Relaxed structures: Ga3Al2AsSb4

The amount of Se in Ga3Al2AsSb4 was varied, by putting it in place of one Sb atom (site 2 of 4) in cells of 20 and 10 atoms. In each cell the atoms and the lattice relaxed.

Ga3Al2AsSb4 (Imm2), relaxed in PBEsol (VASP):
{"group": "Imm2", "cell": {"a": 4.282, "b": 4.284, "c": 30.159}, "sites": [["Al", "2b", 0, 0.5, 0.1966], ["Al", "2b", 0, 0.5, 0.8006], ["As", "2a", 0, 0, 0.0495], ["Ga", "2b", 0, 0.5, 0.0053], ["Ga", "2b", 0, 0.5, 0.4036], ["Ga", "2b", 0, 0.5, 0.5938], ["Sb", "2a", 0, 0, 0.2486], ["Sb", "2a", 0, 0, 0.4544], ["Sb", "2a", 0, 0, 0.6448], ["Sb", "2a", 0, 0, 0.8525]]}

Ga3Al2AsSb4 (Imm2), relaxed in revTPSS (VASP):
{"group": "Imm2", "cell": {"a": 4.29, "b": 4.293, "c": 30.225}, "sites": [["Al", "2b", 0, 0.5, 0.1965], ["Al", "2b", 0, 0.5, 0.8006], ["As", "2a", 0, 0, 0.0496], ["Ga", "2b", 0, 0.5, 0.0054], ["Ga", "2b", 0, 0.5, 0.4038], ["Ga", "2b", 0, 0.5, 0.5938], ["Sb", "2a", 0, 0, 0.2485], ["Sb", "2a", 0, 0, 0.4545], ["Sb", "2a", 0, 0, 0.6447], ["Sb", "2a", 0, 0, 0.8525]]}

Ga3Al2AsSb4 (Imm2), relaxed in PBEsol+D3 (SIESTA):
{"group": "Imm2", "cell": {"a": 4.276, "b": 4.278, "c": 30.11}, "sites": [["Al", "2b", 0, 0.5, 0.1967], ["Al", "2b", 0, 0.5, 0.8005], ["As", "2a", 0, 0, 0.0497], ["Ga", "2b", 0, 0.5, 0.0053], ["Ga", "2b", 0, 0.5, 0.4034], ["Ga", "2b", 0, 0.5, 0.594], ["Sb", "2a", 0, 0, 0.2486], ["Sb", "2a", 0, 0, 0.4544], ["Sb", "2a", 0, 0, 0.6451], ["Sb", "2a", 0, 0, 0.8522]]}

Se substituting for Sb (site 2 of 4) in Ga3Al2AsSb4 (Imm2), 12.5% Se, relaxed in PBEsol (VASP):
20
Lattice="4.2811 4.2828 0 4.2736 -4.2754 0 2.1405 2.1414 -14.9457" pbc="T T T"
Sb 6.416 0.006 -13.609
Sb 6.42 4.285 -13.554
Ga 4.308 -0.004 -12.05
Ga 8.524 0.016 -12.05
Sb 4.279 2.143 -10.491
Sb 8.557 2.147 -10.476
Al 2.145 2.088 -8.938
Al 6.413 2.198 -8.938
Se 2.139 0.002 -7.427
Sb 6.416 0.006 -7.433
Al 4.23 0.005 -5.91
Al 4.329 4.281 -5.91
Sb 4.276 -2.136 -4.379
Sb 4.279 2.143 -4.374
Ga 6.411 -2.1 -2.803
Ga 6.421 2.111 -2.803
As 2.139 0.002 -1.531
As 6.416 0.006 -1.469
Ga 4.259 0.021 -0.184
Ga 4.3 4.265 -0.184

Se substituting for Sb (site 2 of 4) in Ga3Al2AsSb4 (Imm2), 12.5% Se, relaxed in PBEsol+D3 (SIESTA):
20
Lattice="4.2706 4.2715 0 4.2657 -4.2666 0 2.1353 2.1357 -14.9537" pbc="T T T"
Sb 6.402 0.004 -13.609
Sb 6.405 4.273 -13.56
Ga 4.297 -0.004 -12.046
Ga 8.508 0.011 -12.046
Sb 4.269 2.137 -10.48
Sb 8.538 2.139 -10.468
Al 2.139 2.09 -8.941
Al 6.4 2.184 -8.941
Se 2.134 0.001 -7.432
Sb 6.402 0.004 -7.438
Al 4.228 0.003 -5.919
Al 4.31 4.271 -5.919
Sb 4.267 -2.132 -4.394
Sb 4.269 2.137 -4.392
Ga 6.4 -2.1 -2.817
Ga 6.405 2.108 -2.817
As 2.134 0.001 -1.529
As 6.402 0.004 -1.477
Ga 4.252 0.019 -0.179
Ga 4.287 4.255 -0.179

Se substituting for Sb (site 2 of 4) in Ga3Al2AsSb4 (Imm2), 25% Se, relaxed in PBEsol (VASP):
10
Lattice="0 -4.3688 0 -4.2833 0 0 2.1416 -2.1844 -14.2979" pbc="T T T"
Sb -2.142 -4.369 -12.967
Ga 0 -4.369 -11.442
Sb 0 -2.184 -9.914
Al -2.142 -2.184 -8.387
Se -2.142 -4.369 -7.126
Al 0 -4.369 -5.775
Sb 0 -2.184 -4.309
Ga -2.142 -2.184 -2.721
As -2.142 -4.369 -1.514
Ga 0 -4.369 -0.185

Se substituting for Sb (site 2 of 4) in Ga3Al2AsSb4 (Imm2), 25% Se, relaxed in revTPSS (VASP):
10
Lattice="0 -4.3916 0 -4.2938 0 0 2.1469 -2.1958 -14.2528" pbc="T T T"
Sb -2.147 -4.392 -12.929
Ga 0 -4.392 -11.404
Sb 0 -2.196 -9.877
Al -2.147 -2.196 -8.356
Se -2.147 -4.392 -7.106
Al 0 -4.392 -5.755
Sb 0 -2.196 -4.304
Ga -2.147 -2.196 -2.709
As -2.147 -4.392 -1.515
Ga 0 -4.392 -0.184

Se substituting for Sb (site 2 of 4) in Ga3Al2AsSb4 (Imm2), 25% Se, relaxed in PBEsol+D3 (SIESTA):
10
Lattice="0 -4.3858 0 -4.2913 0 0 2.1457 -2.1929 -14.1542" pbc="T T T"
Sb -2.146 -4.386 -12.835
Ga 0 -4.386 -11.311
Sb 0 -2.193 -9.791
Al -2.146 -2.193 -8.289
Se -2.146 -4.386 -7.053
Al 0 -4.386 -5.72
Sb 0 -2.193 -4.289
Ga -2.146 -2.193 -2.709
As -2.146 -4.386 -1.511
Ga 0 -4.386 -0.184
